Crystal record: PtSnMoS6 (P312)

The starting structure is that of SnS2 (P-3m1), with 1/3 of the Sn replaced by Pt and 1/3 of the Sn replaced by Mo in one ordered arrangement.

Method
Structure relaxed by r2SCAN+rVV10 in our DFT code. Also run on that structure: the hybrid HSE06 (our DFT code). Relaxed separately: rVV10 (our DFT code).

Computing times, on virtual CPUs of a shared AMD EPYC server
Method | k-points | One run
r2SCAN+rVV10 (our DFT code) | 5×5×5 | 52 s on 1 CPU
r2SCAN+rVV10 (VASP) | 5×5×5 | not given
rVV10 (our DFT code) | 5×5×5 | 28 s on 1 CPU
r2SCAN (VASP) | 5×5×5 | not given
HLE17 (VASP) | 5×5×5 | not given
HSE06 (our DFT code) | 3×3×3 | 58 s on 1 CPU
HSE12s (VASP) | 3×3×3 | not given
PBEsol+DMFT (w2dynamics) | 6×6×6 | not given
One run is the wall time to compute the 9-atom cell from scratch, at fixed geometry with those k-points, plus any analysis of its bands, orbitals and charges, which differs between methods. DMFT's k-points and times are for primitive cells, which can have fewer atoms, and one run covers its bands and all the iterations of its loop.

Spin-orbit coupling is left out of the properties listed below, though the crystal holds Pt. The formation energy's elemental references include the S8 molecule.

Structure
The crystal is trigonal (P312). Its primitive cell in POSCAR format:
PtSnMoS6
1.0
6.2536 0 0
-3.1268 5.4158 0
0 0 5.5685
S Mo Sn Pt
6 1 1 1
Direct
0.0028 0.3621 0.2386
0.3592 0.3621 0.7614
0.6379 0.6408 0.2386
0.0028 0.6408 0.7614
0.3592 0.9972 0.2386
0.6379 0.9972 0.7614
0.6667 0.3333 0
0 0 0
0.3333 0.6667 0

Sn has 6 S at 2.62 Å; Mo has 6 S at 2.42 Å; Pt has 6 S at 2.39 Å.

Properties
Property | Method and value
Band gap (eV) | r2SCAN+rVV10 gives 0.27, HSE06 gives 0.38, rVV10 gives 0.15
Formation energy (eV/atom) | r2SCAN+rVV10 gives −0.523, rVV10 gives −0.488
Volume per atom (Å³) | r2SCAN+rVV10 gives 20.96, rVV10 gives 21.56
Bulk modulus (GPa) | rVV10 gives 39
Shear modulus (GPa) | rVV10 gives 20
Highest TO phonon at Γ (cm⁻¹) | rVV10 gives 336

Dynamical mean-field theory (PBEsol+DMFT in w2dynamics; U = 3.2 eV and J = 0.53 eV on Mo d; a static U of 3 eV on S p) describes the paramagnet at 600 K. Such results depend on U and J, and some true Mott insulators stay metals. The paramagnet is a semimetal, or has a gap too narrow to survive at this temperature. It has no large unscreened d moment.

Stability
At 0 K, rVV10 finds it unstable, with imaginary vibration at the zone centre (down to 75i cm⁻¹).